Relaxed structures: In5Ga2PSb6

Biaxial strain was applied to In5Ga2PSb6 in the (0001) plane. Positive strain is tensile. Indices refer to the conventional cell of the ordered crystal (R3m). The atoms and the rest of the lattice relaxed, so that the only stress is the imposed one.

In5Ga2PSb6 (R3m), relaxed in vdW-DF2 (VASP):
{"group": "R3m", "cell": {"a": 4.69, "c": 80.215}, "sites": [["Ga", "3a", 0, 0, 0.4247], ["Ga", "3a", 0, 0, 0.7127], ["In", "3a", 0, 0, 0.0061], ["In", "3a", 0, 0, 0.1388], ["In", "3a", 0, 0, 0.2893], ["In", "3a", 0, 0, 0.5725], ["In", "3a", 0, 0, 0.8557], ["P", "3a", 0, 0, 0.682], ["Sb", "3a", 0, 0, 0.102], ["Sb", "3a", 0, 0, 0.2525], ["Sb", "3a", 0, 0, 0.3901], ["Sb", "3a", 0, 0, 0.5357], ["Sb", "3a", 0, 0, 0.819], ["Sb", "3a", 0, 0, 0.9691]]}

In5Ga2PSb6 (R3m), -2% biaxial strain in the (0001) plane, relaxed in r2SCAN (VASP):
{"group": "R3m", "cell": {"a": 4.399, "c": 77.887}, "sites": [["Ga", "3a", 0, 0, 0.2874], ["Ga", "3a", 0, 0, 0.5756], ["In", "3a", 0, 0, 0.1448], ["In", "3a", 0, 0, 0.4279], ["In", "3a", 0, 0, 0.711], ["In", "3a", 0, 0, 0.8616], ["In", "3a", 0, 0, 0.9939], ["P", "3a", 0, 0, 0.3178], ["Sb", "3a", 0, 0, 0.0304], ["Sb", "3a", 0, 0, 0.1809], ["Sb", "3a", 0, 0, 0.464], ["Sb", "3a", 0, 0, 0.6097], ["Sb", "3a", 0, 0, 0.7472], ["Sb", "3a", 0, 0, 0.8979]]}

In5Ga2PSb6 (R3m), -2% biaxial strain in the (0001) plane, relaxed in PBEsol (VASP):
{"group": "R3m", "cell": {"a": 4.378, "c": 77.514}, "sites": [["Ga", "3a", 0, 0, 0.4244], ["Ga", "3a", 0, 0, 0.7126], ["In", "3a", 0, 0, 0.0061], ["In", "3a", 0, 0, 0.1384], ["In", "3a", 0, 0, 0.289], ["In", "3a", 0, 0, 0.5721], ["In", "3a", 0, 0, 0.8552], ["P", "3a", 0, 0, 0.6821], ["Sb", "3a", 0, 0, 0.1021], ["Sb", "3a", 0, 0, 0.2528], ["Sb", "3a", 0, 0, 0.3903], ["Sb", "3a", 0, 0, 0.536], ["Sb", "3a", 0, 0, 0.8191], ["Sb", "3a", 0, 0, 0.9697]]}

In5Ga2PSb6 (R3m), -2% biaxial strain in the (0001) plane, relaxed in vdW-DF2 (VASP):
{"group": "R3m", "cell": {"a": 4.596, "c": 81.031}, "sites": [["Ga", "3a", 0, 0, 0.2874], ["Ga", "3a", 0, 0, 0.5756], ["In", "3a", 0, 0, 0.1447], ["In", "3a", 0, 0, 0.4278], ["In", "3a", 0, 0, 0.7109], ["In", "3a", 0, 0, 0.8615], ["In", "3a", 0, 0, 0.9939], ["P", "3a", 0, 0, 0.3178], ["Sb", "3a", 0, 0, 0.0306], ["Sb", "3a", 0, 0, 0.1809], ["Sb", "3a", 0, 0, 0.4641], ["Sb", "3a", 0, 0, 0.6098], ["Sb", "3a", 0, 0, 0.7473], ["Sb", "3a", 0, 0, 0.8979]]}

In5Ga2PSb6 (R3m), -1% biaxial strain in the (0001) plane, relaxed in r2SCAN (VASP):
{"group": "R3m", "cell": {"a": 4.444, "c": 77.461}, "sites": [["Ga", "3a", 0, 0, 0.4246], ["Ga", "3a", 0, 0, 0.7127], ["In", "3a", 0, 0, 0.0061], ["In", "3a", 0, 0, 0.1386], ["In", "3a", 0, 0, 0.2891], ["In", "3a", 0, 0, 0.5722], ["In", "3a", 0, 0, 0.8554], ["P", "3a", 0, 0, 0.6821], ["Sb", "3a", 0, 0, 0.1021], ["Sb", "3a", 0, 0, 0.2526], ["Sb", "3a", 0, 0, 0.3903], ["Sb", "3a", 0, 0, 0.5358], ["Sb", "3a", 0, 0, 0.819], ["Sb", "3a", 0, 0, 0.9694]]}

In5Ga2PSb6 (R3m), -1% biaxial strain in the (0001) plane, relaxed in PBEsol (VASP):
{"group": "R3m", "cell": {"a": 4.423, "c": 77.053}, "sites": [["Ga", "3a", 0, 0, 0.4245], ["Ga", "3a", 0, 0, 0.7127], ["In", "3a", 0, 0, 0.0062], ["In", "3a", 0, 0, 0.1385], ["In", "3a", 0, 0, 0.2891], ["In", "3a", 0, 0, 0.5722], ["In", "3a", 0, 0, 0.8554], ["P", "3a", 0, 0, 0.682], ["Sb", "3a", 0, 0, 0.1021], ["Sb", "3a", 0, 0, 0.2527], ["Sb", "3a", 0, 0, 0.3902], ["Sb", "3a", 0, 0, 0.5359], ["Sb", "3a", 0, 0, 0.819], ["Sb", "3a", 0, 0, 0.9695]]}

In5Ga2PSb6 (R3m), -1% biaxial strain in the (0001) plane, relaxed in vdW-DF2 (VASP):
{"group": "R3m", "cell": {"a": 4.643, "c": 80.623}, "sites": [["Ga", "3a", 0, 0, 0.2874], ["Ga", "3a", 0, 0, 0.5755], ["In", "3a", 0, 0, 0.1445], ["In", "3a", 0, 0, 0.4276], ["In", "3a", 0, 0, 0.7108], ["In", "3a", 0, 0, 0.8614], ["In", "3a", 0, 0, 0.9939], ["P", "3a", 0, 0, 0.3179], ["Sb", "3a", 0, 0, 0.0308], ["Sb", "3a", 0, 0, 0.181], ["Sb", "3a", 0, 0, 0.4642], ["Sb", "3a", 0, 0, 0.6099], ["Sb", "3a", 0, 0, 0.7474], ["Sb", "3a", 0, 0, 0.8979]]}

In5Ga2PSb6 (R3m), +1% biaxial strain in the (0001) plane, relaxed in r2SCAN (VASP):
{"group": "R3m", "cell": {"a": 4.533, "c": 76.625}, "sites": [["Ga", "3a", 0, 0, 0.2872], ["Ga", "3a", 0, 0, 0.5752], ["In", "3a", 0, 0, 0.1443], ["In", "3a", 0, 0, 0.4275], ["In", "3a", 0, 0, 0.7107], ["In", "3a", 0, 0, 0.861], ["In", "3a", 0, 0, 0.9938], ["P", "3a", 0, 0, 0.3182], ["Sb", "3a", 0, 0, 0.031], ["Sb", "3a", 0, 0, 0.1811], ["Sb", "3a", 0, 0, 0.4644], ["Sb", "3a", 0, 0, 0.6099], ["Sb", "3a", 0, 0, 0.7477], ["Sb", "3a", 0, 0, 0.898]]}

In5Ga2PSb6 (R3m), +1% biaxial strain in the (0001) plane, relaxed in PBEsol (VASP):
{"group": "R3m", "cell": {"a": 4.512, "c": 76.162}, "sites": [["Ga", "3a", 0, 0, 0.2871], ["Ga", "3a", 0, 0, 0.5752], ["In", "3a", 0, 0, 0.1443], ["In", "3a", 0, 0, 0.4275], ["In", "3a", 0, 0, 0.7107], ["In", "3a", 0, 0, 0.8611], ["In", "3a", 0, 0, 0.9937], ["P", "3a", 0, 0, 0.3182], ["Sb", "3a", 0, 0, 0.0309], ["Sb", "3a", 0, 0, 0.1812], ["Sb", "3a", 0, 0, 0.4644], ["Sb", "3a", 0, 0, 0.61], ["Sb", "3a", 0, 0, 0.7476], ["Sb", "3a", 0, 0, 0.8981]]}

In5Ga2PSb6 (R3m), +1% biaxial strain in the (0001) plane, relaxed in vdW-DF2 (VASP):
{"group": "R3m", "cell": {"a": 4.737, "c": 79.812}, "sites": [["Ga", "3a", 0, 0, 0.2873], ["Ga", "3a", 0, 0, 0.5752], ["In", "3a", 0, 0, 0.1442], ["In", "3a", 0, 0, 0.4274], ["In", "3a", 0, 0, 0.7106], ["In", "3a", 0, 0, 0.8611], ["In", "3a", 0, 0, 0.9939], ["P", "3a", 0, 0, 0.3181], ["Sb", "3a", 0, 0, 0.0311], ["Sb", "3a", 0, 0, 0.1811], ["Sb", "3a", 0, 0, 0.4644], ["Sb", "3a", 0, 0, 0.61], ["Sb", "3a", 0, 0, 0.7477], ["Sb", "3a", 0, 0, 0.898]]}

In5Ga2PSb6 (R3m), +2% biaxial strain in the (0001) plane, relaxed in r2SCAN (VASP):
{"group": "R3m", "cell": {"a": 4.578, "c": 76.22}, "sites": [["Ga", "3a", 0, 0, 0.2871], ["Ga", "3a", 0, 0, 0.5751], ["In", "3a", 0, 0, 0.1441], ["In", "3a", 0, 0, 0.4273], ["In", "3a", 0, 0, 0.7106], ["In", "3a", 0, 0, 0.8609], ["In", "3a", 0, 0, 0.9938], ["P", "3a", 0, 0, 0.3183], ["Sb", "3a", 0, 0, 0.0312], ["Sb", "3a", 0, 0, 0.1812], ["Sb", "3a", 0, 0, 0.4645], ["Sb", "3a", 0, 0, 0.61], ["Sb", "3a", 0, 0, 0.7478], ["Sb", "3a", 0, 0, 0.898]]}

In5Ga2PSb6 (R3m), +2% biaxial strain in the (0001) plane, relaxed in PBEsol (VASP):
{"group": "R3m", "cell": {"a": 4.557, "c": 75.734}, "sites": [["Ga", "3a", 0, 0, 0.287], ["Ga", "3a", 0, 0, 0.5751], ["In", "3a", 0, 0, 0.1441], ["In", "3a", 0, 0, 0.4273], ["In", "3a", 0, 0, 0.7106], ["In", "3a", 0, 0, 0.8609], ["In", "3a", 0, 0, 0.9937], ["P", "3a", 0, 0, 0.3183], ["Sb", "3a", 0, 0, 0.0311], ["Sb", "3a", 0, 0, 0.1812], ["Sb", "3a", 0, 0, 0.4645], ["Sb", "3a", 0, 0, 0.6101], ["Sb", "3a", 0, 0, 0.7478], ["Sb", "3a", 0, 0, 0.8981]]}

In5Ga2PSb6 (R3m), +2% biaxial strain in the (0001) plane, relaxed in vdW-DF2 (VASP):
{"group": "R3m", "cell": {"a": 4.783, "c": 79.436}, "sites": [["Ga", "3a", 0, 0, 0.425], ["Ga", "3a", 0, 0, 0.7128], ["In", "3a", 0, 0, 0.0061], ["In", "3a", 0, 0, 0.1391], ["In", "3a", 0, 0, 0.2895], ["In", "3a", 0, 0, 0.5727], ["In", "3a", 0, 0, 0.856], ["P", "3a", 0, 0, 0.6817], ["Sb", "3a", 0, 0, 0.102], ["Sb", "3a", 0, 0, 0.2522], ["Sb", "3a", 0, 0, 0.39], ["Sb", "3a", 0, 0, 0.5355], ["Sb", "3a", 0, 0, 0.8189], ["Sb", "3a", 0, 0, 0.9687]]}

In5Ga2PSb6 (R3m), +2% biaxial strain in the (0001) plane, other dimensions held, relaxed in r2SCAN (VASP):
{"group": "R3m", "cell": {"a": 4.578, "c": 77.034}, "sites": [["Ga", "3a", 0, 0, 0.2872], ["Ga", "3a", 0, 0, 0.5752], ["In", "3a", 0, 0, 0.1442], ["In", "3a", 0, 0, 0.4274], ["In", "3a", 0, 0, 0.7107], ["In", "3a", 0, 0, 0.8609], ["In", "3a", 0, 0, 0.9939], ["P", "3a", 0, 0, 0.3181], ["Sb", "3a", 0, 0, 0.0311], ["Sb", "3a", 0, 0, 0.1811], ["Sb", "3a", 0, 0, 0.4644], ["Sb", "3a", 0, 0, 0.6099], ["Sb", "3a", 0, 0, 0.7477], ["Sb", "3a", 0, 0, 0.898]]}

In5Ga2PSb6 (R3m), +2% biaxial strain in the (0001) plane, other dimensions held, relaxed in PBEsol (VASP):
{"group": "R3m", "cell": {"a": 4.557, "c": 76.602}, "sites": [["Ga", "3a", 0, 0, 0.2871], ["Ga", "3a", 0, 0, 0.5752], ["In", "3a", 0, 0, 0.1442], ["In", "3a", 0, 0, 0.4274], ["In", "3a", 0, 0, 0.7107], ["In", "3a", 0, 0, 0.861], ["In", "3a", 0, 0, 0.9938], ["P", "3a", 0, 0, 0.3182], ["Sb", "3a", 0, 0, 0.0311], ["Sb", "3a", 0, 0, 0.1812], ["Sb", "3a", 0, 0, 0.4644], ["Sb", "3a", 0, 0, 0.61], ["Sb", "3a", 0, 0, 0.7477], ["Sb", "3a", 0, 0, 0.898]]}

In5Ga2PSb6 (R3m), +2% biaxial strain in the (0001) plane, other dimensions held, relaxed in vdW-DF2 (VASP):
{"group": "R3m", "cell": {"a": 4.783, "c": 80.216}, "sites": [["Ga", "3a", 0, 0, 0.4249], ["Ga", "3a", 0, 0, 0.7127], ["In", "3a", 0, 0, 0.006], ["In", "3a", 0, 0, 0.1391], ["In", "3a", 0, 0, 0.2894], ["In", "3a", 0, 0, 0.5727], ["In", "3a", 0, 0, 0.8559], ["P", "3a", 0, 0, 0.6819], ["Sb", "3a", 0, 0, 0.102], ["Sb", "3a", 0, 0, 0.2522], ["Sb", "3a", 0, 0, 0.39], ["Sb", "3a", 0, 0, 0.5356], ["Sb", "3a", 0, 0, 0.8189], ["Sb", "3a", 0, 0, 0.9687]]}
